Relaxed structures: SrMg

Hydrostatic pressure was applied to SrMg. The atoms and the lattice relaxed at each pressure.

SrMg (Pm-3m), at 1 GPa, relaxed in PBE (VASP):
{"group": "Pm-3m", "cell": {"a": 4.12}, "sites": [["Mg", "1b", 0.5, 0.5, 0.5], ["Sr", "1a", 0, 0, 0]]}

SrMg (Pm-3m), at 2 GPa, relaxed in PBE (VASP):
{"group": "Pm-3m", "cell": {"a": 4.066}, "sites": [["Mg", "1b", 0.5, 0.5, 0.5], ["Sr", "1a", 0, 0, 0]]}

SrMg (Pm-3m), at 4 GPa, relaxed in PBE (VASP):
{"group": "Pm-3m", "cell": {"a": 3.977}, "sites": [["Mg", "1b", 0.5, 0.5, 0.5], ["Sr", "1a", 0, 0, 0]]}
